Relaxed structures: MgPd3Ag2

In MgPd3Ag2, every Pd atom was replaced by Ni or Pt. Each began in the structure of MgPd3Ag2, and the atoms and the lattice relaxed within its symmetry.

MgPd3Ag2 (P-3m1), relaxed in MS0 (VASP):
{"group": "P-3m1", "cell": {"a": 4.45, "c": 5.46}, "sites": [["Ag", "2d", "1/3", "2/3", 0.6612], ["Mg", "1a", 0, 0, 0], ["Pd", "1b", 0, 0, 0.5], ["Pd", "2d", "1/3", "2/3", 0.1588]]}

MgPd3Ag2 (P-3m1), relaxed in HSE06 (our DFT code):
{"group": "P-3m1", "cell": {"a": 4.491, "c": 5.531}, "sites": [["Ag", "2d", "1/3", "2/3", 0.6582], ["Mg", "1a", 0, 0, 0], ["Pd", "1b", 0, 0, 0.5], ["Pd", "2d", "1/3", "2/3", 0.1552]]}

MgPd3Ag2 (P-3m1), relaxed in WC (SIESTA):
{"group": "P-3m1", "cell": {"a": 4.456, "c": 5.465}, "sites": [["Ag", "2d", "1/3", "2/3", 0.6606], ["Mg", "1a", 0, 0, 0], ["Pd", "1b", 0, 0, 0.5], ["Pd", "2d", "1/3", "2/3", 0.1589]]}

MgNi3Ag2 (P-3m1), unstable to distortion according to a learned potential, relaxed in PBEsol (our DFT code):
{"group": "P-3m1", "cell": {"a": 4.231, "c": 5.178}, "sites": [["Ag", "2d", "1/3", "2/3", 0.6668], ["Mg", "1a", 0, 0, 0], ["Ni", "1b", 0, 0, 0.5], ["Ni", "2d", "1/3", "2/3", 0.1665]]}

MgNi3Ag2 (P-3m1), unstable to distortion according to a learned potential, relaxed in MS0 (VASP):
{"group": "P-3m1", "cell": {"a": 4.23, "c": 5.171}, "sites": [["Ag", "2d", "1/3", "2/3", 0.668], ["Mg", "1a", 0, 0, 0], ["Ni", "1b", 0, 0, 0.5], ["Ni", "2d", "1/3", "2/3", 0.1669]]}

MgNi3Ag2 (P-3m1), unstable to distortion according to a learned potential, relaxed in HSE06 (our DFT code):
{"group": "P-3m1", "cell": {"a": 4.266, "c": 5.246}, "sites": [["Ag", "2d", "1/3", "2/3", 0.6637], ["Mg", "1a", 0, 0, 0], ["Ni", "1b", 0, 0, 0.5], ["Ni", "2d", "1/3", "2/3", 0.161]]}

MgNi3Ag2 (P-3m1), unstable to distortion according to a learned potential, relaxed in WC (SIESTA):
{"group": "P-3m1", "cell": {"a": 4.253, "c": 5.206}, "sites": [["Ag", "2d", "1/3", "2/3", 0.6678], ["Mg", "1a", 0, 0, 0], ["Ni", "1b", 0, 0, 0.5], ["Ni", "2d", "1/3", "2/3", 0.1668]]}

MgPt3Ag2 (P-3m1), unstable to distortion according to a learned potential, relaxed in PBEsol (our DFT code):
{"group": "P-3m1", "cell": {"a": 4.456, "c": 5.458}, "sites": [["Ag", "2d", "1/3", "2/3", 0.6605], ["Mg", "1a", 0, 0, 0], ["Pt", "1b", 0, 0, 0.5], ["Pt", "2d", "1/3", "2/3", 0.1589]]}

MgPt3Ag2 (P-3m1), unstable to distortion according to a learned potential, relaxed in MS0 (VASP):
{"group": "P-3m1", "cell": {"a": 4.444, "c": 5.437}, "sites": [["Ag", "2d", "1/3", "2/3", 0.6622], ["Mg", "1a", 0, 0, 0], ["Pt", "1b", 0, 0, 0.5], ["Pt", "2d", "1/3", "2/3", 0.1603]]}

MgPt3Ag2 (P-3m1), unstable to distortion according to a learned potential, relaxed in HSE06 (our DFT code):
{"group": "P-3m1", "cell": {"a": 4.489, "c": 5.514}, "sites": [["Ag", "2d", "1/3", "2/3", 0.6581], ["Mg", "1a", 0, 0, 0], ["Pt", "1b", 0, 0, 0.5], ["Pt", "2d", "1/3", "2/3", 0.1554]]}

MgPt3Ag2 (P-3m1), unstable to distortion according to a learned potential, relaxed in WC (SIESTA):
{"group": "P-3m1", "cell": {"a": 4.476, "c": 5.481}, "sites": [["Ag", "2d", "1/3", "2/3", 0.6612], ["Mg", "1a", 0, 0, 0], ["Pt", "1b", 0, 0, 0.5], ["Pt", "2d", "1/3", "2/3", 0.1596]]}

MgNi3Ag2 (P-3m1), held on the lattice of MgPd3Ag2, relaxed in r2SCAN (our DFT code):
{"group": "P-3m1", "cell": {"a": 4.476, "c": 5.499}, "sites": [["Ag", "2d", "1/3", "2/3", 0.6712], ["Mg", "1a", 0, 0, 0], ["Ni", "1b", 0, 0, 0.5], ["Ni", "2d", "1/3", "2/3", 0.1757]]}

MgNi3Ag2 (P-3m1), held on the lattice of MgPd3Ag2, relaxed in PBEsol (our DFT code):
{"group": "P-3m1", "cell": {"a": 4.442, "c": 5.45}, "sites": [["Ag", "2d", "1/3", "2/3", 0.6714], ["Mg", "1a", 0, 0, 0], ["Ni", "1b", 0, 0, 0.5], ["Ni", "2d", "1/3", "2/3", 0.1781]]}

MgNi3Ag2 (P-3m1), held on the lattice of MgPd3Ag2, relaxed in MS0 (VASP):
{"group": "P-3m1", "cell": {"a": 4.45, "c": 5.459}, "sites": [["Ag", "2d", "1/3", "2/3", 0.6717], ["Mg", "1a", 0, 0, 0], ["Ni", "1b", 0, 0, 0.5], ["Ni", "2d", "1/3", "2/3", 0.1748]]}

MgNi3Ag2 (P-3m1), held on the lattice of MgPd3Ag2, relaxed in HSE06 (our DFT code):
{"group": "P-3m1", "cell": {"a": 4.491, "c": 5.531}, "sites": [["Ag", "2d", "1/3", "2/3", 0.6643], ["Mg", "1a", 0, 0, 0], ["Ni", "1b", 0, 0, 0.5], ["Ni", "2d", "1/3", "2/3", 0.1636]]}

MgNi3Ag2 (P-3m1), held on the lattice of MgPd3Ag2, relaxed in WC (SIESTA):
{"group": "P-3m1", "cell": {"a": 4.456, "c": 5.465}, "sites": [["Ag", "2d", "1/3", "2/3", 0.6718], ["Mg", "1a", 0, 0, 0], ["Ni", "1b", 0, 0, 0.5], ["Ni", "2d", "1/3", "2/3", 0.1755]]}
